Relaxed structures: Ru3Ga

Films of Ru3Ga with (0001) faces were cut to different thicknesses. Each has the bulk's composition, and bare surfaces. The in-plane lattice was held at the bulk's, and all atoms relaxed.

The (0001) surface of Ru3Ga (P63/mmc), 4.3 Å film, relaxed in PBEsol (GPAW):
8
Lattice="5.3903 0 0 -2.6952 4.6682 0 0 0 15.1508" pbc="T T F"
Ga 0 3.112 6.355
Ru 1.349 0.779 6.588
Ru 4.041 0.779 6.588
Ru 2.695 3.111 6.588
Ru 0 1.558 8.563
Ru -1.346 3.889 8.563
Ru 1.346 3.889 8.563
Ga 2.695 1.556 8.796

The (0001) surface of Ru3Ga (P63/mmc), 6.5 Å film, relaxed in PBEsol (GPAW):
12
Lattice="5.3903 0 0 -2.6952 4.6682 0 0 0 17.3016" pbc="T T F"
Ga 0 3.112 6.269
Ru 1.336 0.772 6.608
Ru 4.054 0.772 6.608
Ru 2.695 3.125 6.608
Ru 0 1.627 8.651
Ga 2.695 1.556 8.651
Ru -1.286 3.855 8.651
Ru 1.286 3.855 8.651
Ru 1.336 0.772 10.694
Ru 4.054 0.772 10.694
Ru 2.695 3.125 10.694
Ga 0 3.112 11.033

The (0001) surface of Ru3Ga (P63/mmc), 8.6 Å film, relaxed in PBEsol (GPAW):
16
Lattice="5.3903 0 0 -2.6952 4.6682 0 0 0 19.4524" pbc="T T F"
Ga 0 3.112 6.294
Ru 1.334 0.77 6.589
Ru 4.056 0.77 6.589
Ru 2.695 3.127 6.589
Ga 2.695 1.556 8.617
Ru 0 1.609 8.651
Ru -1.302 3.864 8.651
Ru 1.302 3.864 8.651
Ru 1.393 0.804 10.802
Ru 3.997 0.804 10.802
Ga 0 3.112 10.836
Ru 2.695 3.06 10.802
Ru 0 1.541 12.863
Ru -1.361 3.898 12.863
Ru 1.361 3.898 12.863
Ga 2.695 1.556 13.158

The (0001) surface of Ru3Ga (P63/mmc), 10.8 Å film, relaxed in PBEsol (GPAW):
20
Lattice="5.3903 0 0 -2.6952 4.6682 0 0 0 21.6032" pbc="T T F"
Ga 0 3.112 6.285
Ru 1.338 0.772 6.598
Ru 4.053 0.772 6.598
Ru 2.695 3.124 6.598
Ru 0 1.609 8.631
Ru -1.302 3.864 8.631
Ru 1.302 3.864 8.631
Ga 2.695 1.556 8.656
Ru 1.361 0.786 10.802
Ru 4.029 0.786 10.802
Ga 0 3.112 10.802
Ru 2.695 3.097 10.802
Ga 2.695 1.556 12.947
Ru 0 1.609 12.972
Ru -1.302 3.864 12.972
Ru 1.302 3.864 12.972
Ru 1.338 0.772 15.005
Ru 4.053 0.772 15.005
Ru 2.695 3.124 15.005
Ga 0 3.112 15.318
